Relaxed structures: Zr2N2ClBr

In a sheet of Zr2N2ClBr, every N atom was replaced by P or As. Each began in the structure of Zr2N2ClBr, and the atoms and the in-plane lattice relaxed within its symmetry.

A sheet of Zr2N2ClBr, relaxed in PBEsol (VASP):
6
Lattice="3.6077 0 0 -1.8039 3.1244 0 0 0 19.3845" pbc="T T F"
Cl 0 2.083 6.523
Zr 0 0 8.302
N 1.804 1.041 8.743
N 0 0 10.46
Zr 1.804 1.041 10.898
Br 0 2.083 12.866

A sheet of Zr2P2ClBr, relaxed in PBEsol (VASP):
6
Lattice="3.8065 0 0 -1.9033 3.2965 0 0 0 19.9302" pbc="T T F"
Cl 0 2.198 6.264
Zr 0 0 7.906
P 1.903 1.099 9.209
P 0 0 10.524
Zr 1.903 1.099 11.829
Br 0 2.198 13.654

A sheet of Zr2As2ClBr, unstable to distortion according to a learned potential, relaxed in PBEsol (VASP):
6
Lattice="3.7259 0 0 -1.863 3.2268 0 0 0 20.1053" pbc="T T F"
Cl 0 2.151 5.316
Zr 0 0 6.983
As 1.863 1.076 8.427
As 0 0 11.483
Zr 1.863 1.076 12.919
Br 0 2.151 14.773
